Relaxed structures: Mo

The amount of Ta in Mo was varied, by putting it in place of one Mo atom in cells of 32, 16 and 8 atoms. In each cell the atoms and the lattice relaxed.

Ta substituting for Mo in Mo (Im-3m), 3.12% Ta, relaxed in PBE (GPAW):
{"group": "Fm-3m", "cell": {"a": 12.653}, "sites": [["Mo", "4b", 0, 0, 0.5], ["Mo", "8c", 0.25, 0.25, 0.25], ["Mo", "24d", 0, 0.25, 0.25], ["Mo", "24e", 0, 0, 0.2504], ["Mo", "32f", 0.1247, 0.1247, 0.3753], ["Mo", "32f", 0.126, 0.126, 0.126], ["Ta", "4a", 0, 0, 0]]}

Ta substituting for Mo in Mo (Im-3m), 6.25% Ta, relaxed in PBE (GPAW):
{"group": "Pm-3m", "cell": {"a": 6.333}, "sites": [["Mo", "1b", 0.5, 0.5, 0.5], ["Mo", "3c", 0, 0.5, 0.5], ["Mo", "3d", 0, 0, 0.5], ["Mo", "8g", 0.2515, 0.2515, 0.2515], ["Ta", "1a", 0, 0, 0]]}

Ta substituting for Mo in Mo (Im-3m), 12.5% Ta, relaxed in PBE (GPAW):
{"group": "Im-3m", "cell": {"a": 6.352}, "sites": [["Mo", "6b", 0, 0, 0.5], ["Mo", "8c", 0.25, 0.25, 0.25], ["Ta", "2a", 0, 0, 0]]}
